Crystal record: Lu3Cr2Si3 (Cmcm)

The starting structure is that of Sc3Co2Si3 (Cmcm), with Co replaced by Cr, and Sc replaced by Lu.

Method
VASP relaxed the atoms and the lattice in PBE, with PBE PAW potentials (Si, Cr_pv, Lu_3), a 520 eV cutoff, Gaussian smearing of 0.1 eV and 7×7×2 k-points along the computed cell's own vectors. The spins are collinear and spin–orbit coupling is left out, so no moment has an orbital part. An atom's moment is the part within a sphere round it, so the atoms' moments needn't add up to the cell's. In a test, such moments on V to Ni lay typically 0.2 to 0.4 μB from measured ordered moments. In a test, a search of spin orders like the one below ended with antiparallel spins for three in four known antiferromagnets, and with parallel ones for seven in eight ferromagnets.

Computing times, on virtual CPUs of a shared server
Method | k-points | Work | Runs | Total CPU time
PBE (VASP) | 7×7×2 | 1 cell of 16 atoms, relaxed | 5 | 4.2 h
A total includes any relaxation, mostly from another method's geometry, and further runs for band edges, spin states, other properties or references, whose cells and meshes can differ.

The PBE formation energy is against the pure elements, each relaxed by the same method, and has no fitted corrections. In a test on known compounds, such values lay typically 0.05 eV per atom from measured enthalpies, and over 0.18 in one case of ten. It doesn't show whether the crystal is stable against other compounds.

Structure
The crystal is orthorhombic, Cmcm (No. 63), with a = 4.101 Å, b = 10.699 Å, c = 13.469 Å. These and the sites are of the conventional cell, and the computed one has 16 atoms.

Element | Site | Position | Spin moment in PBE (μB)
Si | 4c | 0, 0.1663, 1/4 | −0.04
Si | 8f | 0, 0.1111, 0.5385 | −0.06
Cr | 8f | 0, 0.2830, 0.0813 | 2.15
Lu | 4c | 0, 0.1417, 3/4 | −0.05
Lu | 8f | 0, 0.5746, 0.1148 | 0.00

Results
Property | Method and value
Net spin moment of the 16-atom cell | PBE gives 8.74 μB
Formation energy | PBE gives −0.536 eV/atom
Volume | PBE gives 18.47 Å³ per atom

In PBE the state given has parallel spins, and no gap or one of under 0.1 eV. Its spins started with sizes of 3 μB on Cr. The crystal was first relaxed from a start with parallel spins, and two other patterns of signs were then tried at that geometry. The first state is the one given. The nearest other had antiparallel spins that cancel, and lay 29 meV per atom of Cr above it. An order that wasn't tried may lie lower. The relaxation kept the symmetry of the atoms and their starting spins. Any distortions of under 0.02 Å were then averaged out.